Relaxed structures: RuO2

The amount of Cd in RuO2 was varied, by putting it in place of one Ru atom in cells of 48, 24 and 12 atoms. In each cell the atoms and the lattice relaxed.

RuO2 (P42/mnm), relaxed in r2SCAN+rVV10+SOC (our DFT code):
{"group": "P4_2/mnm", "cell": {"a": 4.467, "c": 3.105}, "sites": [["O", "4f", 0.1945, 0.8055, 0.5], ["Ru", "2a", 0, 0, 0]]}

Cd substituting for Ru in RuO2 (P42/mnm), 6.25% Cd, relaxed in r2SCAN (our DFT code):
{"group": "Fmmm", "cell": {"a": 12.448, "b": 12.752, "c": 12.786}, "sites": [["Cd", "4a", 0, 0, 0], ["O", "8i", 0, 0, 0.1662], ["O", "8i", 0, 0, 0.3492], ["O", "16j", 0.25, 0.25, 0.0987], ["O", "16m", 0, 0.2484, 0.0972], ["O", "16n", 0.2496, 0, 0.348], ["O", "16o", 0.1253, 0.0983, 0.5], ["O", "16o", 0.1405, 0.1043, 0], ["O", "32p", 0.125, 0.1531, 0.2512], ["Ru", "4b", 0, 0, 0.5], ["Ru", "8c", 0, 0.25, 0.25], ["Ru", "8f", 0.25, 0.25, 0.25], ["Ru", "8g", 0.2485, 0, 0.5], ["Ru", "16n", 0.126, 0, 0.2527], ["Ru", "16o", 0.1262, 0.2499, 0]]}

Cd substituting for Ru in RuO2 (P42/mnm), 6.25% Cd, relaxed in PBEsol (our DFT code):
{"group": "Fmmm", "cell": {"a": 12.38, "b": 12.721, "c": 12.752}, "sites": [["Cd", "4a", 0, 0, 0], ["O", "8i", 0, 0, 0.1668], ["O", "8i", 0, 0, 0.3485], ["O", "16j", 0.25, 0.25, 0.0987], ["O", "16m", 0, 0.2488, 0.0965], ["O", "16n", 0.2499, 0, 0.3482], ["O", "16o", 0.1252, 0.0978, 0.5], ["O", "16o", 0.1404, 0.1041, 0], ["O", "32p", 0.125, 0.1533, 0.2512], ["Ru", "4b", 0, 0, 0.5], ["Ru", "8c", 0, 0.25, 0.25], ["Ru", "8f", 0.25, 0.25, 0.25], ["Ru", "8g", 0.2484, 0, 0.5], ["Ru", "16n", 0.1264, 0, 0.2525], ["Ru", "16o", 0.1265, 0.2497, 0.5]]}

Cd substituting for Ru in RuO2 (P42/mnm), 6.25% Cd, relaxed in r2SCAN+rVV10+SOC (our DFT code):
{"group": "Fmmm", "cell": {"a": 12.443, "b": 12.713, "c": 12.743}, "sites": [["Cd", "4a", 0, 0, 0], ["O", "8i", 0, 0, 0.1656], ["O", "8i", 0, 0, 0.349], ["O", "16j", 0.25, 0.25, 0.0986], ["O", "16m", 0, 0.2485, 0.0971], ["O", "16n", 0.2496, 0, 0.3478], ["O", "16o", 0.1252, 0.0981, 0.5], ["O", "16o", 0.1404, 0.1041, 0], ["O", "32p", 0.125, 0.1531, 0.2512], ["Ru", "4b", 0, 0, 0.5], ["Ru", "8c", 0, 0.25, 0.25], ["Ru", "8f", 0.25, 0.25, 0.25], ["Ru", "8g", 0.2485, 0, 0.5], ["Ru", "16n", 0.1259, 0, 0.2525], ["Ru", "16o", 0.1262, 0.2499, 0]]}

Cd substituting for Ru in RuO2 (P42/mnm), 6.25% Cd, relaxed in HSE06 (our DFT code):
{"group": "Fmmm", "cell": {"a": 12.434, "b": 12.653, "c": 12.68}, "sites": [["Cd", "4a", 0, 0, 0], ["O", "8i", 0, 0, 0.1657], ["O", "8i", 0, 0, 0.3512], ["O", "16j", 0.25, 0.25, 0.099], ["O", "16m", 0, 0.2471, 0.098], ["O", "16n", 0.2493, 0, 0.3472], ["O", "16o", 0.1246, 0.0999, 0.5], ["O", "16o", 0.1403, 0.1046, 0], ["O", "32p", 0.125, 0.1522, 0.2517], ["Ru", "4b", 0, 0, 0.5], ["Ru", "8c", 0, 0.25, 0.25], ["Ru", "8f", 0.25, 0.25, 0.25], ["Ru", "8g", 0.2468, 0, 0.5], ["Ru", "16n", 0.125, 0, 0.2534], ["Ru", "16o", 0.1263, 0.2487, 0]]}

Cd substituting for Ru in RuO2 (P42/mnm), 12.5% Cd, relaxed in r2SCAN (our DFT code):
{"group": "Immm", "cell": {"a": 6.402, "b": 6.464, "c": 12.468}, "sites": [["Cd", "2a", 0, 0, 0], ["O", "4g", 0, 0.3242, 0], ["O", "4h", 0, 0.3059, 0.5], ["O", "8l", 0, 0.3034, 0.2478], ["O", "8m", 0.193, 0, 0.3755], ["O", "8m", 0.2122, 0, 0.1423], ["Ru", "2c", 0, 0, 0.5], ["Ru", "4i", 0, 0, 0.2515], ["Ru", "4j", 0, 0.5, 0.125], ["Ru", "4j", 0, 0.5, 0.3721]]}

Cd substituting for Ru in RuO2 (P42/mnm), 12.5% Cd, relaxed in PBEsol (our DFT code):
{"group": "Immm", "cell": {"a": 6.391, "b": 6.445, "c": 12.396}, "sites": [["Cd", "2a", 0, 0, 0], ["O", "4g", 0, 0.3254, 0], ["O", "4h", 0, 0.3069, 0.5], ["O", "8l", 0, 0.3026, 0.248], ["O", "8m", 0.1927, 0, 0.3756], ["O", "8m", 0.2113, 0, 0.1421], ["Ru", "2c", 0, 0, 0.5], ["Ru", "4i", 0, 0, 0.2515], ["Ru", "4j", 0, 0.5, 0.1257], ["Ru", "4j", 0, 0.5, 0.3719]]}

Cd substituting for Ru in RuO2 (P42/mnm), 12.5% Cd, relaxed in r2SCAN+rVV10+SOC (our DFT code):
{"group": "Immm", "cell": {"a": 6.384, "b": 6.44, "c": 12.461}, "sites": [["Cd", "2a", 0, 0, 0], ["O", "4g", 0, 0.3237, 0], ["O", "4h", 0, 0.3059, 0.5], ["O", "8l", 0, 0.3036, 0.2479], ["O", "8m", 0.193, 0, 0.3755], ["O", "8m", 0.2118, 0, 0.1421], ["Ru", "2c", 0, 0, 0.5], ["Ru", "4i", 0, 0, 0.2515], ["Ru", "4j", 0, 0.5, 0.1251], ["Ru", "4j", 0, 0.5, 0.3723]]}

Cd substituting for Ru in RuO2 (P42/mnm), 12.5% Cd, relaxed in HSE06 (our DFT code):
{"group": "Immm", "cell": {"a": 6.354, "b": 6.434, "c": 12.421}, "sites": [["Cd", "2a", 0, 0, 0], ["O", "4g", 0, 0.3229, 0], ["O", "4h", 0, 0.3058, 0.5], ["O", "8l", 0, 0.305, 0.2485], ["O", "8m", 0.1945, 0, 0.3758], ["O", "8m", 0.2169, 0, 0.1436], ["Ru", "2c", 0, 0, 0.5], ["Ru", "4i", 0, 0, 0.2522], ["Ru", "4j", 0, 0.5, 0.1239], ["Ru", "4j", 0, 0.5, 0.3726]]}

Cd substituting for Ru in RuO2 (P42/mnm), 25% Cd, relaxed in r2SCAN (our DFT code):
{"group": "Immm", "cell": {"a": 6.329, "b": 6.415, "c": 6.56}, "sites": [["Cd", "2a", 0, 0, 0], ["O", "4i", 0, 0, 0.3194], ["O", "4j", 0, 0.5, 0.1926], ["O", "8n", 0.2186, 0.2891, 0.5], ["Ru", "2b", 0, 0.5, 0.5], ["Ru", "4f", 0.2456, 0, 0.5]]}

Cd substituting for Ru in RuO2 (P42/mnm), 25% Cd, relaxed in PBEsol (our DFT code):
{"group": "Immm", "cell": {"a": 6.278, "b": 6.419, "c": 6.543}, "sites": [["Cd", "2a", 0, 0, 0], ["O", "4i", 0, 0, 0.3223], ["O", "4j", 0, 0.5, 0.1945], ["O", "8n", 0.2206, 0.291, 0.5], ["Ru", "2b", 0, 0.5, 0.5], ["Ru", "4f", 0.2467, 0, 0.5]]}

Cd substituting for Ru in RuO2 (P42/mnm), 25% Cd, relaxed in LDA (Quantum ESPRESSO):
{"group": "Immm", "cell": {"a": 6.242, "b": 6.368, "c": 6.47}, "sites": [["Cd", "2a", 0, 0, 0], ["O", "4i", 0, 0, 0.3216], ["O", "4j", 0, 0.5, 0.1942], ["O", "8n", 0.2205, 0.2912, 0.5], ["Ru", "2b", 0, 0.5, 0.5], ["Ru", "4f", 0.2474, 0, 0.5]]}

Cd substituting for Ru in RuO2 (P42/mnm), 25% Cd, relaxed in r2SCAN+rVV10+SOC (our DFT code):
{"group": "Immm", "cell": {"a": 6.32, "b": 6.399, "c": 6.534}, "sites": [["Cd", "2a", 0, 0, 0], ["O", "4i", 0, 0, 0.3193], ["O", "4j", 0, 0.5, 0.1928], ["O", "8n", 0.2191, 0.2896, 0.5], ["Ru", "2b", 0, 0.5, 0.5], ["Ru", "4f", 0.2459, 0, 0.5]]}

Cd substituting for Ru in RuO2 (P42/mnm), 25% Cd, relaxed in HSE06 (our DFT code):
{"group": "Immm", "cell": {"a": 6.299, "b": 6.372, "c": 6.575}, "sites": [["Cd", "2a", 0, 0, 0], ["O", "4i", 0, 0, 0.3154], ["O", "4j", 0, 0.5, 0.1887], ["O", "8n", 0.2135, 0.2793, 0.5], ["Ru", "2b", 0, 0.5, 0.5], ["Ru", "4f", 0.2475, 0, 0.5]]}
